Relaxed structures: PbSnPAs

In PbSnPAs, every Sn atom was replaced by Si or Ge. Each began in the structure of PbSnPAs, and the atoms and the lattice relaxed within its symmetry.

PbGePAs (R3m), held on the lattice of PbSnPAs, relaxed in rev-vdW-DF2 (VASP):
{"group": "R3m", "cell": {"a": 4.089, "c": 26.768}, "sites": [["As", "3a", 0, 0, 0.6034], ["Ge", "3a", 0, 0, 0.5121], ["P", "3a", 0, 0, 0.1432], ["Pb", "3a", 0, 0, 0.9913]]}
